Relaxed structures: SrS

The outermost plane of Sr on both faces of a (001) film of SrS was replaced by Ca, Ba or Pb. The film has 6 atoms in its cell. They relaxed, at the in-plane lattice that an earlier step gave it.

A (001) film of SrS, about 9 Å thick, relaxed in LDA (GPAW):
6
Lattice="4.1787 0 0 0 4.1787 0 0 0 18.9035" pbc="T T F"
S 0 0 6.499
Sr 2.089 2.089 6.548
Sr 0 0 9.452
S 2.089 2.089 9.452
S 0 0 12.404
Sr 2.089 2.089 12.355

A (001) film of SrS, about 9 Å thick, with Ca for the outermost Sr, relaxed in LDA (GPAW):
6
Lattice="4.1787 0 0 0 4.1787 0 0 0 18.9053" pbc="T T F"
S 0 0 6.558
Ca 2.089 2.089 6.695
Sr 0 0 9.453
S 2.089 2.089 9.453
Ca 2.089 2.089 12.21
S 0 0 12.347

A (001) film of SrS, about 9 Å thick, with Ba for the outermost Sr, relaxed in LDA (GPAW):
6
Lattice="4.1787 0 0 0 4.1787 0 0 0 18.9053" pbc="T T F"
Ba 2.089 2.089 6.379
S 0 0 6.501
Sr 0 0 9.453
S 2.089 2.089 9.453
S 0 0 12.404
Ba 2.089 2.089 12.526

A (001) film of SrS, about 9 Å thick, with Pb for the outermost Sr, relaxed in LDA (GPAW):
6
Lattice="4.1787 0 0 0 4.1787 0 0 0 18.9053" pbc="T T F"
S 0 0 6.579
Pb 2.089 2.089 6.641
Sr 0 0 9.453
S 2.089 2.089 9.453
S 0 0 12.326
Pb 2.089 2.089 12.264
